Relaxed structures: BaAgBiS3

One point defect at a time was put into BaAgBiS3: Ag vacancy; Ba-on-Bi antisite. The perfect cell has 24 atoms. Its lattice was held, and the atoms relaxed.

BaAgBiS3 (P21/m), relaxed in r2SCAN+D3(BJ)-ATM:
{"group": "P2_1/m", "cell": {"a": 8.472, "b": 4.159, "c": 9.169, "beta": 105.33}, "sites": [["Ag", "2e", 0.0901, 0.75, 0.0901], ["Ba", "2e", 0.2014, 0.75, 0.7467], ["Bi", "2e", 0.3247, 0.25, 0.3433], ["S", "2e", 0.1043, 0.75, 0.3759], ["S", "2e", 0.241, 0.25, 0.0177], ["S", "2e", 0.4454, 0.25, 0.656]]}

A neutral Ag vacancy in BaAgBiS3 (P21/m), 24-atom cell, relaxed in r2SCAN:
23
Lattice="0 -8.3475 0 8.555 0 -0.0265 -2.3756 4.1737 8.8876" pbc="T T T"
S 1.95 -7.303 0.125
S 1.95 -3.131 0.125
Ag 0.617 -1.043 0.702
Ba 6.263 -3.133 2.319
Ba 6.263 1.046 2.319
S 3.945 -5.217 3.032
Bi 1.934 -3.191 2.972
S 3.948 -1.043 3.007
Bi 1.934 1.104 2.972
S 0.055 -5.217 3.281
S 0.02 -1.043 3.295
S 6.123 -3.161 5.576
S 6.123 1.074 5.576
Bi 4.238 -5.217 5.807
S 2.217 -3.113 5.78
Bi 4.105 -1.043 5.753
S 2.217 1.026 5.78
Ba -0.074 -5.217 6.532
Ba -0.112 -1.043 6.61
Ag 5.706 -2.894 8.301
Ag 5.706 0.808 8.301
S 4.104 -1.043 8.66
S 4.367 3.13 8.684

A neutral Ag vacancy in BaAgBiS3 (P21/m), 24-atom cell, relaxed in PBEsol:
23
Lattice="0 -8.2304 0 8.4484 0 0.0178 -2.3003 4.1152 8.7534" pbc="T T T"
S 1.906 -7.197 0.123
S 1.906 -3.091 0.123
Ag 0.616 -1.029 0.766
Ba 6.234 -3.091 2.316
Ba 6.234 1.034 2.316
Bi 1.935 -3.141 2.94
Bi 1.935 1.084 2.94
S 3.936 -5.144 2.986
S 3.932 -1.029 2.968
S 0.05 -5.144 3.263
S 0.018 -1.029 3.283
S 6.095 -3.099 5.514
S 6.095 1.041 5.514
Bi 4.169 -5.144 5.745
S 2.2 -3.084 5.744
Bi 4.103 -1.029 5.712
S 2.2 1.026 5.744
Ba -0.082 -5.144 6.45
Ba -0.104 -1.029 6.521
Ag 5.667 -2.918 8.146
Ag 5.667 0.86 8.146
S 4.164 -1.029 8.587
S 4.353 3.086 8.596

A neutral Ag vacancy in BaAgBiS3 (P21/m), 24-atom cell, relaxed in r2SCAN+D3(BJ)-ATM:
23
Lattice="0 -8.3174 0 8.4723 0 -0.0474 -2.3744 4.1587 8.8564" pbc="T T T"
S 1.952 -7.276 0.13
S 1.952 -3.121 0.13
Ag 0.607 -1.04 0.704
Ba 6.179 -3.121 2.278
Ba 6.179 1.042 2.278
S 3.894 -5.198 3
Bi 1.894 -3.181 2.959
S 3.891 -1.04 2.976
Bi 1.894 1.101 2.959
S 0.016 -5.198 3.269
S -0.011 -1.04 3.287
S 6.076 -3.143 5.534
S 6.076 1.063 5.534
Bi 4.073 -1.04 5.716
Bi 4.189 -5.198 5.769
S 2.188 -3.107 5.763
S 2.188 1.028 5.763
Ba -0.076 -5.198 6.518
Ba -0.104 -1.04 6.598
Ag 5.633 -2.879 8.245
Ag 5.633 0.8 8.245
S 4.022 -1.04 8.608
S 4.284 3.119 8.628

A neutral Ba-on-Bi antisite in BaAgBiS3 (P21/m), 24-atom cell, spin-polarized, relaxed in r2SCAN:
24
Lattice="0 -8.3475 0 8.555 0 -0.0265 -2.3756 4.1737 8.8876" pbc="T T T"
S 6.67 -1.043 0.002
S 1.962 -7.327 0.113
S 1.962 -3.108 0.113
Ag 0.659 -5.217 0.758
Ag 0.654 -1.043 0.769
Ba 6.26 -3.138 2.338
Ba 6.26 1.051 2.338
S 3.879 -5.217 2.816
S 3.942 -1.043 3.046
Bi 1.98 -3.134 3.112
Bi 1.98 1.047 3.112
S 0.024 -5.217 3.305
S 0.023 -1.043 3.278
S 6.207 -2.991 5.566
S 6.207 0.904 5.566
Ba 4.158 -5.217 5.85
S 2.105 -3.026 5.781
Bi 4.225 -1.043 5.766
S 2.105 0.939 5.781
Ba -0.127 -5.217 6.508
Ba -0.11 -1.043 6.556
Ag 5.613 -3.133 8.119
Ag 5.613 1.046 8.119
S 4.276 -1.043 8.734

A neutral Ba-on-Bi antisite in BaAgBiS3 (P21/m), 24-atom cell, spin-polarized, relaxed in PBEsol:
24
Lattice="0 -8.2304 0 8.4484 0 0.0178 -2.3003 4.1152 8.7534" pbc="T T T"
S 6.608 -1.029 0.027
S 1.927 -7.217 0.122
S 1.927 -3.071 0.122
Ag 0.622 -5.144 0.783
Ag 0.64 -1.029 0.795
Ba 6.231 -3.092 2.341
Ba 6.231 1.034 2.341
S 3.877 -5.144 2.768
S 3.933 -1.029 2.997
Bi 1.985 -3.088 3.059
Bi 1.985 1.03 3.059
S 0.027 -5.144 3.277
S 0.02 -1.029 3.257
S 6.175 -2.969 5.51
S 6.175 0.911 5.51
S 2.093 -2.978 5.743
Bi 4.168 -1.029 5.728
S 2.093 0.921 5.743
Ba 4.122 -5.144 5.775
Ba -0.119 -5.144 6.424
Ba -0.111 -1.029 6.471
Ag 5.594 -3.093 8.001
Ag 5.594 1.036 8.001
S 4.279 -1.029 8.646

A neutral Ba-on-Bi antisite in BaAgBiS3 (P21/m), 24-atom cell, spin-polarized, relaxed in r2SCAN+D3(BJ)-ATM:
24
Lattice="0 -8.3174 0 8.4723 0 -0.0474 -2.3744 4.1587 8.8564" pbc="T T T"
S 6.578 -1.04 -0.036
S 1.959 -7.304 0.125
S 1.959 -3.093 0.125
Ag 0.645 -5.198 0.763
Ag 0.634 -1.04 0.771
Ba 6.174 -3.126 2.294
Ba 6.174 1.046 2.294
S 3.827 -5.198 2.772
S 3.887 -1.04 3.009
Bi 1.935 -3.119 3.099
Bi 1.935 1.04 3.099
S -0.012 -5.198 3.298
S -0.011 -1.04 3.274
S 6.167 -2.98 5.524
S 6.167 0.901 5.524
Bi 4.185 -1.04 5.73
Ba 4.132 -5.198 5.787
S 2.086 -3.017 5.768
S 2.086 0.938 5.768
Ba -0.115 -5.198 6.502
Ba -0.099 -1.04 6.562
Ag 5.534 -3.121 8.062
Ag 5.534 1.041 8.062
S 4.187 -1.04 8.674
